Relaxed structures: WN

Films of WN with (11-20) faces were cut to different thicknesses. Each has the bulk's composition, and bare surfaces. The in-plane lattice was held at the bulk's, and all atoms relaxed.

The (11-20) surface of WN (P63mc), 4.3 Å film, relaxed in PBEsol (Quantum ESPRESSO):
12
Lattice="6.4105 0 0 0 5.0003 0 0 0 15.8898" pbc="T T F"
N 6.233 0.753 6.385
N 3.027 4.247 6.385
W 4.343 0.746 6.744
W 1.138 4.254 6.744
W 0.843 1.64 7.945
N 2.846 1.731 7.945
N 6.052 3.269 7.945
W 4.048 3.36 7.945
W 4.343 0.746 9.146
W 1.138 4.254 9.146
N 6.233 0.753 9.505
N 3.027 4.247 9.505

The (11-20) surface of WN (P63mc), 5.8 Å film, relaxed in PBEsol (Quantum ESPRESSO):
16
Lattice="6.4105 0 0 0 5.0003 0 0 0 17.3346" pbc="T T F"
N 6.226 0.699 6.415
N 3.021 4.302 6.415
W 4.347 0.738 6.776
W 1.142 4.262 6.776
W 0.929 1.655 7.949
N 2.921 1.706 7.889
W 4.134 3.345 7.949
N 6.127 3.294 7.889
W 4.134 0.845 9.386
N 6.127 0.794 9.446
W 0.929 4.155 9.386
N 2.921 4.206 9.446
W 1.142 1.762 10.559
W 4.347 3.238 10.559
N 3.021 1.802 10.919
N 6.226 3.199 10.919

The (11-20) surface of WN (P63mc), 7.2 Å film, relaxed in PBEsol (Quantum ESPRESSO):
20
Lattice="6.4105 0 0 0 5.0003 0 0 0 18.7795" pbc="T T F"
N 6.211 0.751 6.374
N 3.005 4.249 6.374
W 4.313 0.714 6.722
W 1.108 4.287 6.722
W 0.957 1.601 7.911
N 2.964 1.729 7.888
N 6.169 3.271 7.888
W 4.162 3.399 7.911
W 4.172 0.868 9.39
N 6.202 0.884 9.39
W 0.967 4.132 9.39
N 2.997 4.116 9.39
W 0.957 1.601 10.869
N 2.964 1.729 10.892
N 6.169 3.271 10.892
W 4.162 3.399 10.869
W 4.313 0.714 12.057
W 1.108 4.287 12.057
N 6.211 0.751 12.406
N 3.005 4.249 12.406

The (11-20) surface of WN (P63mc), 8.7 Å film, relaxed in PBEsol (Quantum ESPRESSO):
24
Lattice="6.4105 0 0 0 5.0003 0 0 0 20.2244" pbc="T T F"
N 6.197 0.776 6.366
N 2.992 4.225 6.366
W 4.296 0.696 6.718
W 1.09 4.304 6.718
W 0.932 1.611 7.907
N 2.95 1.701 7.89
N 6.155 3.3 7.89
W 4.138 3.389 7.907
N 6.236 0.844 9.422
W 4.231 0.859 9.353
W 1.026 4.141 9.353
N 3.03 4.156 9.422
N 3.03 1.656 10.802
N 6.236 3.345 10.802
W 1.026 1.641 10.871
W 4.231 3.359 10.871
N 6.155 0.799 12.334
W 4.138 0.889 12.318
W 0.932 4.111 12.318
N 2.95 4.201 12.334
W 1.09 1.804 13.506
W 4.296 3.196 13.506
N 2.992 1.725 13.858
N 6.197 3.276 13.858
